Relaxed structures: PdCu7

In PdCu7, every Pd atom was replaced by Ni, Rh or Au. Each began in the structure of PdCu7, and the atoms and the lattice relaxed within its symmetry.

PdCu7 (Fm-3m), relaxed in AM05 (VASP):
{"group": "Fm-3m", "cell": {"a": 7.23}, "sites": [["Cu", "4b", 0, 0, 0.5], ["Cu", "24d", 0, 0.25, 0.25], ["Pd", "4a", 0, 0, 0]]}

PdCu7 (Fm-3m), relaxed in r2SCAN+rVV10 (our DFT code):
{"group": "Fm-3m", "cell": {"a": 7.227}, "sites": [["Cu", "4b", 0, 0, 0.5], ["Cu", "24d", 0, 0.25, 0.25], ["Pd", "4a", 0, 0, 0]]}

PdCu7 (Fm-3m), relaxed in HSE06 (our DFT code):
{"group": "Fm-3m", "cell": {"a": 7.353}, "sites": [["Cu", "4b", 0, 0, 0.5], ["Cu", "24d", 0, 0.25, 0.25], ["Pd", "4a", 0, 0, 0]]}

NiCu7 (Fm-3m), relaxed in r2SCAN (our DFT code):
{"group": "Fm-3m", "cell": {"a": 7.119}, "sites": [["Cu", "4b", 0, 0, 0.5], ["Cu", "24d", 0, 0.25, 0.25], ["Ni", "4a", 0, 0, 0]]}

NiCu7 (Fm-3m), relaxed in AM05 (VASP):
{"group": "Fm-3m", "cell": {"a": 7.099}, "sites": [["Cu", "4b", 0, 0, 0.5], ["Cu", "24d", 0, 0.25, 0.25], ["Ni", "4a", 0, 0, 0]]}

NiCu7 (Fm-3m), relaxed in r2SCAN+rVV10 (our DFT code):
{"group": "Fm-3m", "cell": {"a": 7.088}, "sites": [["Cu", "4b", 0, 0, 0.5], ["Cu", "24d", 0, 0.25, 0.25], ["Ni", "4a", 0, 0, 0]]}

NiCu7 (Fm-3m), relaxed in HSE06 (our DFT code):
{"group": "Fm-3m", "cell": {"a": 7.212}, "sites": [["Cu", "4b", 0, 0, 0.5], ["Cu", "24d", 0, 0.25, 0.25], ["Ni", "4a", 0, 0, 0]]}

RhCu7 (Fm-3m), relaxed in AM05 (VASP):
{"group": "Fm-3m", "cell": {"a": 7.205}, "sites": [["Cu", "4b", 0, 0, 0.5], ["Cu", "24d", 0, 0.25, 0.25], ["Rh", "4a", 0, 0, 0]]}

AuCu7 (Fm-3m), relaxed in AM05 (VASP):
{"group": "Fm-3m", "cell": {"a": 7.3}, "sites": [["Au", "4a", 0, 0, 0], ["Cu", "4b", 0, 0, 0.5], ["Cu", "24d", 0, 0.25, 0.25]]}

AuCu7 (Fm-3m), relaxed in r2SCAN+rVV10 (our DFT code):
{"group": "Fm-3m", "cell": {"a": 7.3}, "sites": [["Au", "4a", 0, 0, 0], ["Cu", "4b", 0, 0, 0.5], ["Cu", "24d", 0, 0.25, 0.25]]}

AuCu7 (Fm-3m), relaxed in HSE06 (our DFT code):
{"group": "Fm-3m", "cell": {"a": 7.424}, "sites": [["Au", "4a", 0, 0, 0], ["Cu", "4b", 0, 0, 0.5], ["Cu", "24d", 0, 0.25, 0.25]]}

NiCu7 (Fm-3m), held on the lattice of PdCu7, spin-polarized, relaxed in r2SCAN (our DFT code):
{"group": "Fm-3m", "cell": {"a": 7.258}, "sites": [["Cu", "4b", 0, 0, 0.5], ["Cu", "24d", 0, 0.25, 0.25], ["Ni", "4a", 0, 0, 0]]}

NiCu7 (Fm-3m), held on the lattice of PdCu7, spin-polarized, relaxed in PBEsol (our DFT code):
{"group": "Fm-3m", "cell": {"a": 7.227}, "sites": [["Cu", "4b", 0, 0, 0.5], ["Cu", "24d", 0, 0.25, 0.25], ["Ni", "4a", 0, 0, 0]]}

NiCu7 (Fm-3m), held on the lattice of PdCu7, spin-polarized, relaxed in AM05 (VASP):
{"group": "Fm-3m", "cell": {"a": 7.23}, "sites": [["Cu", "4b", 0, 0, 0.5], ["Cu", "24d", 0, 0.25, 0.25], ["Ni", "4a", 0, 0, 0]]}

NiCu7 (Fm-3m), held on the lattice of PdCu7, spin-polarized, relaxed in r2SCAN+rVV10 (our DFT code):
{"group": "Fm-3m", "cell": {"a": 7.227}, "sites": [["Cu", "4b", 0, 0, 0.5], ["Cu", "24d", 0, 0.25, 0.25], ["Ni", "4a", 0, 0, 0]]}
